Crystal record: W2TaMo (Ama2)

W2TaMo was built from WMo (Ama2; itself made from W by substitution) by replacing 50% of the Mo by Ta in an ordered pattern.

VASP relaxed the cell in r2SCAN, with PBE PAW potentials (Mo_sv, Ta_pv, W_sv), a 450 eV cutoff, Gaussian smearing of 0.1 eV. A copy was also relaxed with the machine-learned potential PET-OMat-S.

Computing times, on virtual CPUs of a shared server
Method | k-points | One run
r2SCAN (VASP) | 8×8×8 | not given
r2SCAN (GPAW) | 8×8×8 | 8.8 min on 8 CPUs
MS2 (GPAW) | 8×8×8 | 8.2 min on 8 CPUs
PET-OMat-S | n/a | under 1 s on 1 CPU
One run is the wall time to compute the 8-atom cell from scratch, at fixed geometry with those k-points, plus any analysis of its bands, orbitals and charges, which differs between methods.

The density of states is a broadened average over interpolated bands, and can be 20% or more from the value at the Fermi level itself.

The crystal is orthorhombic (Ama2). Its primitive cell in POSCAR format:
W2TaMo
1.0
0 -5.1245 0
-3.6094 0 3.6058
-3.6094 0 -3.6058
Mo Ta W
2 2 4
Direct
0.25 0.25 0.9981
0.75 0.9981 0.25
0.75 0.4977 0.0023
0.25 0.0023 0.4977
0.25 0.7496 0.9979
0.5 0.5022 0.5022
0 0.5022 0.5022
0.75 0.9979 0.7496

Formation energy (eV/atom): r2SCAN gives 0.108, PET-OMat-S gives 0.080
Volume per atom (Å³): r2SCAN gives 16.67, PET-OMat-S gives 16.85
Bulk modulus (GPa): PET-OMat-S gives 246
Density of states within 0.4 eV of E_F (states/eV per atom): r2SCAN gives 0.66

It has no band gap in r2SCAN, and the states at the Fermi level are mainly W d, Ta d and Mo d.

At 0 K, PET-OMat-S finds no imaginary vibration in a supercell of 64 atoms. In r2SCAN it is unstable against its elements.